Relaxed structures: GaAlPAs

In GaAlPAs, one Al atom in 8 was replaced by Zn, Cd or Hg. All runs used one cell of 32 atoms, in which the atoms and the lattice relaxed.

Cd substituting for Al in GaAlPAs (Pmm2), 1 in 8, relaxed in r2SCAN (VASP):
{"group": "Fmm2", "cell": {"a": 15.771, "b": 15.837, "c": 11.181}, "sites": [["Al", "4a", 0, 0, 0.5045], ["Al", "8b", 0.25, 0.25, 0.0045], ["Al", "8c", 0, 0.2482, 0.5058], ["Al", "8d", 0.2493, 0, 0.5034], ["As", "8d", 0.124, 0, 0.3738], ["As", "8d", 0.1306, 0, 0.868], ["As", "16e", 0.1253, 0.2487, 0.8764], ["Cd", "4a", 0, 0, 0.0084], ["Ga", "16e", 0.1248, 0.1267, 0.2472], ["Ga", "16e", 0.126, 0.125, 0.7442], ["P", "8c", 0, 0.1235, 0.6246], ["P", "8c", 0, 0.1329, 0.1316], ["P", "16e", 0.2488, 0.1254, 0.1233]]}

Cd substituting for Al in GaAlPAs (Pmm2), 1 in 8, relaxed in PBEsol (VASP):
{"group": "Fmm2", "cell": {"a": 15.743, "b": 15.816, "c": 11.173}, "sites": [["Al", "4a", 0, 0, 0.5046], ["Al", "8b", 0.25, 0.25, 0.0047], ["Al", "8c", 0, 0.2484, 0.506], ["Al", "8d", 0.2494, 0, 0.5035], ["As", "8d", 0.1241, 0, 0.3733], ["As", "8d", 0.1296, 0, 0.8684], ["As", "16e", 0.1253, 0.2486, 0.8758], ["Cd", "4a", 0, 0, 0.0088], ["Ga", "16e", 0.1249, 0.1267, 0.247], ["Ga", "16e", 0.1261, 0.1248, 0.744], ["P", "8c", 0, 0.1236, 0.6251], ["P", "8c", 0, 0.1321, 0.1314], ["P", "16e", 0.2488, 0.1253, 0.1237]]}

Hg substituting for Al in GaAlPAs (Pmm2), 1 in 8, relaxed in r2SCAN (VASP):
{"group": "Fmm2", "cell": {"a": 15.766, "b": 15.834, "c": 11.182}, "sites": [["Al", "4a", 0, 0, 0.5044], ["Al", "8b", 0.25, 0.25, 0.0044], ["Al", "8c", 0, 0.2482, 0.5053], ["Al", "8d", 0.2494, 0, 0.5036], ["As", "8d", 0.1241, 0, 0.3738], ["As", "8d", 0.1305, 0, 0.8679], ["As", "16e", 0.1253, 0.2487, 0.8762], ["Ga", "16e", 0.125, 0.1265, 0.2472], ["Ga", "16e", 0.1259, 0.1251, 0.7441], ["Hg", "4a", 0, 0, 0.0105], ["P", "8c", 0, 0.1236, 0.6244], ["P", "8c", 0, 0.1329, 0.1315], ["P", "16e", 0.2488, 0.1253, 0.1232]]}

Hg substituting for Al in GaAlPAs (Pmm2), 1 in 8, relaxed in PBEsol (VASP):
{"group": "Fmm2", "cell": {"a": 15.74, "b": 15.818, "c": 11.173}, "sites": [["Al", "4a", 0, 0, 0.5046], ["Al", "8b", 0.25, 0.25, 0.0046], ["Al", "8c", 0, 0.2484, 0.5056], ["Al", "8d", 0.2495, 0, 0.5037], ["As", "8d", 0.1242, 0, 0.3733], ["As", "8d", 0.1297, 0, 0.8683], ["As", "16e", 0.1253, 0.2486, 0.8757], ["Ga", "16e", 0.125, 0.1266, 0.247], ["Ga", "16e", 0.126, 0.125, 0.7439], ["Hg", "4a", 0, 0, 0.0106], ["P", "8c", 0, 0.1237, 0.6249], ["P", "8c", 0, 0.1321, 0.1313], ["P", "16e", 0.2488, 0.1253, 0.1237]]}
